Relaxed structures: Bi2Se3

In Bi2Se3, one Bi atom in 14 was replaced by Sc, Y or Ir. All runs used one cell of 35 atoms, in which the atoms and the lattice relaxed.

Sc substituting for Bi in Bi2Se3 (R-3m), 1 in 14, relaxed in r2SCAN+rVV10:
{"group": "R3", "cell": {"a": 10.913, "c": 29.276}, "sites": [["Bi", "3a", 0, 0, 0.8869], ["Bi", "9b", 0.0491, 0.2393, 0.553], ["Bi", "9b", 0.0502, 0.2417, 0.3525], ["Bi", "9b", 0.1427, 0.7174, 0.6861], ["Bi", "9b", 0.1441, 0.7154, 0.8871], ["Sc", "3a", 0, 0, 0.6781], ["Se", "3a", 0, 0, 0.0721], ["Se", "3a", 0, 0, 0.2858], ["Se", "3a", 0, 0, 0.4996], ["Se", "9b", 0.0435, 0.2199, 0.7334], ["Se", "9b", 0.0435, 0.236, 0.1671], ["Se", "9b", 0.0489, 0.2389, 0.9523], ["Se", "9b", 0.1422, 0.7143, 0.5], ["Se", "9b", 0.1429, 0.7155, 0.0722], ["Se", "9b", 0.1532, 0.7113, 0.2888]]}

Sc substituting for Bi in Bi2Se3 (R-3m), 1 in 14, relaxed in rVV10:
{"group": "R3", "cell": {"a": 11.134, "c": 29.015}, "sites": [["Bi", "3a", 0, 0, 0.8288], ["Bi", "9b", 0.0481, 0.8103, 0.4954], ["Bi", "9b", 0.0508, 0.8093, 0.6933], ["Bi", "9b", 0.142, 0.4247, 0.0268], ["Bi", "9b", 0.1429, 0.4272, 0.8296], ["Sc", "3a", 0, 0, 0.0351], ["Se", "3a", 0, 0, 0.2178], ["Se", "3a", 0, 0, 0.4282], ["Se", "3a", 0, 0, 0.6392], ["Se", "9b", 0.0445, 0.8206, 0.092], ["Se", "9b", 0.0473, 0.8087, 0.8839], ["Se", "9b", 0.0493, 0.81, 0.3056], ["Se", "9b", 0.141, 0.4307, 0.2169], ["Se", "9b", 0.1437, 0.4277, 0.4285], ["Se", "9b", 0.1587, 0.4489, 0.645]]}

Y substituting for Bi in Bi2Se3 (R-3m), 1 in 14, relaxed in r2SCAN+rVV10:
{"group": "R3", "cell": {"a": 10.961, "c": 29.35}, "sites": [["Bi", "3a", 0, 0, 0.1131], ["Bi", "9b", 0.0494, 0.8115, 0.7798], ["Bi", "9b", 0.0494, 0.8102, 0.981], ["Bi", "9b", 0.1414, 0.4276, 0.3144], ["Bi", "9b", 0.143, 0.4274, 0.1139], ["Se", "3a", 0, 0, 0.5001], ["Se", "3a", 0, 0, 0.7148], ["Se", "3a", 0, 0, 0.9284], ["Se", "9b", 0.0462, 0.8151, 0.3791], ["Se", "9b", 0.0467, 0.8085, 0.5951], ["Se", "9b", 0.0476, 0.8093, 0.1664], ["Se", "9b", 0.1424, 0.4299, 0.4993], ["Se", "9b", 0.1426, 0.4286, 0.7146], ["Se", "9b", 0.1456, 0.4325, 0.931], ["Y", "3a", 0, 0, 0.3199]]}

Y substituting for Bi in Bi2Se3 (R-3m), 1 in 14, relaxed in rVV10:
{"group": "R3", "cell": {"a": 11.18, "c": 29.054}, "sites": [["Bi", "3a", 0, 0, 0.8854], ["Bi", "9b", 0.0477, 0.2395, 0.354], ["Bi", "9b", 0.0488, 0.2395, 0.551], ["Bi", "9b", 0.1434, 0.7163, 0.6874], ["Bi", "9b", 0.1446, 0.7157, 0.8853], ["Se", "3a", 0, 0, 0.0748], ["Se", "3a", 0, 0, 0.2856], ["Se", "3a", 0, 0, 0.4966], ["Se", "9b", 0.0459, 0.2312, 0.7384], ["Se", "9b", 0.046, 0.2367, 0.1642], ["Se", "9b", 0.0477, 0.2382, 0.9523], ["Se", "9b", 0.1423, 0.714, 0.0749], ["Se", "9b", 0.1425, 0.714, 0.4971], ["Se", "9b", 0.1488, 0.7127, 0.2876], ["Y", "3a", 0, 0, 0.6809]]}

Ir substituting for Bi in Bi2Se3 (R-3m), 1 in 14, relaxed in r2SCAN+rVV10:
{"group": "R3", "cell": {"a": 10.88, "c": 29.15}, "sites": [["Bi", "3a", 0, 0, 0.8868], ["Bi", "9b", 0.0499, 0.239, 0.5541], ["Bi", "9b", 0.0528, 0.2417, 0.3527], ["Bi", "9b", 0.1428, 0.7169, 0.6866], ["Bi", "9b", 0.1446, 0.7158, 0.8864], ["Ir", "3a", 0, 0, 0.6758], ["Se", "3a", 0, 0, 0.0745], ["Se", "3a", 0, 0, 0.2852], ["Se", "3a", 0, 0, 0.4999], ["Se", "9b", 0.0387, 0.1998, 0.7286], ["Se", "9b", 0.0399, 0.2348, 0.1664], ["Se", "9b", 0.0515, 0.241, 0.9522], ["Se", "9b", 0.1415, 0.7139, 0.4997], ["Se", "9b", 0.1431, 0.7184, 0.0734], ["Se", "9b", 0.1628, 0.7077, 0.2925]]}

Ir substituting for Bi in Bi2Se3 (R-3m), 1 in 14, relaxed in rVV10:
{"group": "R3", "cell": {"a": 11.12, "c": 28.781}, "sites": [["Bi", "3a", 0, 0, 0.7422], ["Bi", "9b", 0.0501, 0.2392, 0.4094], ["Bi", "9b", 0.0522, 0.2412, 0.2115], ["Bi", "9b", 0.1427, 0.7165, 0.5453], ["Bi", "9b", 0.1443, 0.7157, 0.7417], ["Ir", "3a", 0, 0, 0.5353], ["Se", "3a", 0, 0, 0.1425], ["Se", "3a", 0, 0, 0.3538], ["Se", "3a", 0, 0, 0.9347], ["Se", "9b", 0.0389, 0.2006, 0.589], ["Se", "9b", 0.0404, 0.2355, 0.0202], ["Se", "9b", 0.052, 0.2408, 0.8094], ["Se", "9b", 0.1414, 0.7135, 0.3535], ["Se", "9b", 0.1433, 0.7183, 0.9337], ["Se", "9b", 0.1636, 0.7078, 0.15]]}
